Relaxed structures: Hf2Ge

In Hf2Ge, one Hf atom in 16 was replaced by Ti, Zr or Ta. All runs used one cell of 24 atoms, in which the atoms and the lattice relaxed.

Ti substituting for Hf in Hf2Ge (I4/mcm), 1 in 16, relaxed in r2SCAN:
{"group": "Imm2", "cell": {"a": 9.298, "b": 10.533, "c": 9.323}, "sites": [["Ge", "8e", 0.2466, 0.3764, 0.2488], ["Ge", "8e", 0.2496, 0.3751, 0.7502], ["Hf", "2a", 0, 0, 0.1549], ["Hf", "2a", 0, 0, 0.844], ["Hf", "2b", 0, 0.5, 0.8511], ["Hf", "4c", 0.1553, 0.5, 0.5001], ["Hf", "4c", 0.1553, 0, 0.5], ["Hf", "4d", 0, 0.2494, 0.6551], ["Hf", "4d", 0, 0.2508, 0.3444], ["Hf", "8e", 0.1553, 0.2497, 0.9999], ["Ti", "2b", 0, 0.5, 0.1552]]}

Ti substituting for Hf in Hf2Ge (I4/mcm), 1 in 16, relaxed in PBEsol:
{"group": "Imm2", "cell": {"a": 9.219, "b": 10.474, "c": 9.251}, "sites": [["Ge", "8e", 0.2463, 0.3764, 0.2487], ["Ge", "8e", 0.2495, 0.375, 0.7501], ["Hf", "2a", 0, 0, 0.155], ["Hf", "2a", 0, 0, 0.8437], ["Hf", "2b", 0, 0.5, 0.8514], ["Hf", "4c", 0.1554, 0.5, 0.5001], ["Hf", "4c", 0.1555, 0, 0.4999], ["Hf", "4d", 0, 0.2492, 0.6553], ["Hf", "4d", 0, 0.2505, 0.3444], ["Hf", "8e", 0.1555, 0.2497, 0.9998], ["Ti", "2b", 0, 0.5, 0.1558]]}

Ti substituting for Hf in Hf2Ge (I4/mcm), 1 in 16, relaxed in HSE06:
{"group": "Imm2", "cell": {"a": 9.333, "b": 10.525, "c": 9.355}, "sites": [["Ge", "8e", 0.2466, 0.3765, 0.2487], ["Ge", "8e", 0.2497, 0.3751, 0.7502], ["Hf", "2a", 0, 0, 0.1547], ["Hf", "2a", 0, 0, 0.8443], ["Hf", "2b", 0, 0.5, 0.8517], ["Hf", "4c", 0.1551, 0.5, 0.5], ["Hf", "4c", 0.1551, 0, 0.5], ["Hf", "4d", 0, 0.2495, 0.6548], ["Hf", "4d", 0, 0.2511, 0.3444], ["Hf", "8e", 0.1551, 0.2499, 0.0001], ["Ti", "2b", 0, 0.5, 0.1548]]}

Zr substituting for Hf in Hf2Ge (I4/mcm), 1 in 16, relaxed in r2SCAN:
{"group": "Imm2", "cell": {"a": 9.352, "b": 10.568, "c": 9.345}, "sites": [["Ge", "8e", 0.2497, 0.1252, 0.7498], ["Ge", "8e", 0.2499, 0.375, 0.7502], ["Hf", "2a", 0, 0, 0.1552], ["Hf", "2a", 0, 0, 0.8448], ["Hf", "2b", 0, 0.5, 0.8452], ["Hf", "4c", 0.1549, 0, 0.4999], ["Hf", "4c", 0.1553, 0.5, 0.5002], ["Hf", "4d", 0, 0.2497, 0.345], ["Hf", "4d", 0, 0.2501, 0.6551], ["Hf", "8e", 0.1553, 0.2491, 0.9998], ["Zr", "2b", 0, 0.5, 0.155]]}

Zr substituting for Hf in Hf2Ge (I4/mcm), 1 in 16, relaxed in PBEsol:
{"group": "Imm2", "cell": {"a": 9.275, "b": 10.508, "c": 9.268}, "sites": [["Ge", "8e", 0.2499, 0.375, 0.7503], ["Ge", "8e", 0.2499, 0.1251, 0.7497], ["Hf", "2a", 0, 0, 0.1554], ["Hf", "2a", 0, 0, 0.8446], ["Hf", "2b", 0, 0.5, 0.8453], ["Hf", "4c", 0.1551, 0, 0.4999], ["Hf", "4c", 0.1554, 0.5, 0.5002], ["Hf", "4d", 0, 0.2498, 0.3447], ["Hf", "4d", 0, 0.2501, 0.6553], ["Hf", "8e", 0.1555, 0.249, 0.9998], ["Zr", "2b", 0, 0.5, 0.1552]]}

Zr substituting for Hf in Hf2Ge (I4/mcm), 1 in 16, relaxed in HSE06:
{"group": "Imm2", "cell": {"a": 9.384, "b": 10.561, "c": 9.382}, "sites": [["Ge", "8e", 0.2499, 0.375, 0.7502], ["Ge", "8e", 0.2499, 0.375, 0.2497], ["Hf", "2a", 0, 0, 0.1549], ["Hf", "2a", 0, 0, 0.8451], ["Hf", "2b", 0, 0.5, 0.8458], ["Hf", "4c", 0.1548, 0, 0.4999], ["Hf", "4c", 0.155, 0.5, 0.5002], ["Hf", "4d", 0, 0.2498, 0.3452], ["Hf", "4d", 0, 0.25, 0.6548], ["Hf", "8e", 0.155, 0.2492, 0.9998], ["Zr", "2b", 0, 0.5, 0.1551]]}

Ta substituting for Hf in Hf2Ge (I4/mcm), 1 in 16, relaxed in r2SCAN:
{"group": "Imm2", "cell": {"a": 9.271, "b": 10.554, "c": 9.317}, "sites": [["Ge", "8e", 0.2475, 0.3762, 0.2493], ["Ge", "8e", 0.2497, 0.375, 0.7499], ["Hf", "2a", 0, 0, 0.1553], ["Hf", "2a", 0, 0, 0.8439], ["Hf", "2b", 0, 0.5, 0.8502], ["Hf", "4c", 0.1553, 0.5, 0.4994], ["Hf", "4c", 0.1566, 0, 0.5003], ["Hf", "4d", 0, 0.2489, 0.6545], ["Hf", "4d", 0, 0.2509, 0.3436], ["Hf", "8e", 0.1557, 0.2501, 0.0004], ["Ta", "2b", 0, 0.5, 0.1566]]}

Ta substituting for Hf in Hf2Ge (I4/mcm), 1 in 16, relaxed in PBEsol:
{"group": "Imm2", "cell": {"a": 9.196, "b": 10.502, "c": 9.242}, "sites": [["Ge", "8e", 0.2475, 0.3761, 0.2494], ["Ge", "8e", 0.2496, 0.375, 0.7498], ["Hf", "2a", 0, 0, 0.1553], ["Hf", "2a", 0, 0, 0.8437], ["Hf", "2b", 0, 0.5, 0.8503], ["Hf", "4c", 0.1554, 0.5, 0.4994], ["Hf", "4c", 0.1568, 0, 0.5002], ["Hf", "4d", 0, 0.2488, 0.6546], ["Hf", "4d", 0, 0.2508, 0.3436], ["Hf", "8e", 0.1558, 0.2502, 0.0004], ["Ta", "2b", 0, 0.5, 0.157]]}

Ta substituting for Hf in Hf2Ge (I4/mcm), 1 in 16, relaxed in HSE06:
{"group": "Imm2", "cell": {"a": 9.306, "b": 10.541, "c": 9.354}, "sites": [["Ge", "8e", 0.2473, 0.3762, 0.2493], ["Ge", "8e", 0.2497, 0.375, 0.7499], ["Hf", "2a", 0, 0, 0.1551], ["Hf", "2a", 0, 0, 0.8442], ["Hf", "2b", 0, 0.5, 0.8503], ["Hf", "4c", 0.1551, 0.5, 0.4993], ["Hf", "4c", 0.1563, 0, 0.5003], ["Hf", "4d", 0, 0.249, 0.6543], ["Hf", "4d", 0, 0.251, 0.3438], ["Hf", "8e", 0.1555, 0.25, 0.0005], ["Ta", "2b", 0, 0.5, 0.1562]]}
